Relaxed structures: Na2O

Biaxial strain was applied to Na2O in the (110) plane. Positive strain is tensile. The atoms and the rest of the lattice relaxed, so that the only stress is the imposed one.

Na2O (Fm-3m), +0.8% biaxial strain in the (110) plane, relaxed in PBEsol (VASP):
{"group": "Immm", "cell": {"a": 3.89, "b": 3.941, "c": 5.573}, "sites": [["Na", "4j", 0, 0.5, 0.2496], ["O", "2a", 0, 0, 0]]}

Na2O (Fm-3m), +1.6% biaxial strain in the (110) plane, relaxed in PBEsol (VASP):
{"group": "Immm", "cell": {"a": 3.871, "b": 3.972, "c": 5.617}, "sites": [["Na", "4j", 0, 0.5, 0.2494], ["O", "2a", 0, 0, 0]]}

Na2O (Fm-3m), +2.4% biaxial strain in the (110) plane, relaxed in PBEsol (VASP):
{"group": "Immm", "cell": {"a": 3.853, "b": 4.003, "c": 5.662}, "sites": [["Na", "4j", 0, 0.5, 0.2493], ["O", "2a", 0, 0, 0]]}

Na2O (Fm-3m), +2.4% biaxial strain in the (110) plane, other dimensions held, relaxed in PBEsol (VASP):
{"group": "Immm", "cell": {"a": 3.91, "b": 4.003, "c": 5.662}, "sites": [["Na", "4j", 0, 0.5, 0.2497], ["O", "2a", 0, 0, 0]]}
